Relaxed structures: CdZn4S5

Films of CdZn4S5 with (11-20) faces were cut to different thicknesses. Each has the bulk's composition, and bare surfaces. Indices refer to the conventional cell of the ordered crystal (R3m). The in-plane lattice was held at the bulk's, and all atoms relaxed.

The (11-20) surface of CdZn4S5 (R3m), 3.8 Å film, relaxed in PBEsol (VASP):
20
Lattice="16.0136 0 0 -0.9216 6.5898 0 0 0 14.9209" pbc="T T F"
S 8.468 0.077 6.168
S 5.179 1.918 6.398
S 11.641 2.719 6.377
S 1.818 3.553 6.386
S 14.428 5.2 6.437
Zn 6.42 0.171 7.102
Cd 9.361 2.165 7.108
Zn -0.305 3.48 7.125
Zn 3.066 1.851 7.179
Zn 12.379 4.678 7.208
Zn 12.84 1.383 7.713
Zn 2.606 5.146 7.742
Zn 0.156 0.185 7.796
Zn 5.96 3.466 7.819
Cd 8.9 5.46 7.813
S 2.278 0.258 8.535
S 14.889 1.905 8.484
S 4.718 5.212 8.523
S 11.18 6.013 8.544
S 8.007 3.372 8.753
